Crystal record: Sc2AsPO8 (I-4m2)

Sc2AsPO8 was modelled from LaPO4 (I41/amd) by replacing La by Sc, then replacing 50% of the P by As in an ordered pattern.

We optimised the atoms and lattice with plane-wave PBE in our DFT code, keeping the symmetry. We then ran the hybrid HSEsol (VASP) on the result. For comparison we relaxed it with the machine-learned potential SevenNet-l3i5+D3(BJ).

Computing times, on virtual CPUs of a shared Intel Xeon (Granite Rapids) server
Method | k-points | One run
PBE (our DFT code) | 6×6×6 | 74 s on 1 CPU
r2SCAN (our DFT code) | 6×6×6 | 57 s on 1 CPU
HSEsol (VASP) | 3×3×3 | not given
SevenNet-l3i5+D3(BJ) | n/a | 1.6 s on 1 CPU
One run is the wall time to compute the 12-atom cell from scratch, at fixed geometry with those k-points, plus any analysis of its bands, orbitals and charges, which differs between methods.

The formation energy's elemental references include orthorhombic P.

The crystal is tetragonal (I-4m2). Its primitive cell in fractional coordinates:
a, b, c = 5.635, 5.635, 5.635 Å; α, β, γ = 106.4°, 106.4°, 115.8°
O 0.2526 0.9399 0.3127
O 0.666 0.4884 0.8224
O 0.666 0.8436 0.1776
O 0.6272 0.9399 0.6873
O 0.5116 0.334 0.1776
O 0.0601 0.7474 0.6873
O 0.0601 0.3728 0.3127
O 0.1564 0.334 0.8224
As 0.25 0.75 0.5
P 0.5 0.5 0
Sc 0 0 0
Sc 0.75 0.25 0.5

Property | Method and value
Band gap (eV) | PBE gives 4.08, HSEsol gives 6.00
Formation energy (eV/atom) | PBE gives −2.544, SevenNet-l3i5+D3(BJ) gives −2.628
Volume per atom (Å³) | PBE gives 11.37, SevenNet-l3i5+D3(BJ) gives 11.20
Bulk modulus (GPa) | PBE gives 142, SevenNet-l3i5+D3(BJ) gives 159
Harmonic-mean hole mass (m_e) | PBE gives 3.57

In PBE the gap is nearly direct; the valence edge is mainly O p; the conduction edge is mainly Sc d and As s. In VASP, PBE gives a harmonic-mean hole mass of 3.28 m_e.

At 0 K, PBE finds no imaginary vibration at the zone centre. Its PBE energy of mixing from ScPO4 and ScAsO4 in the I41/amd structure is +5 meV/atom.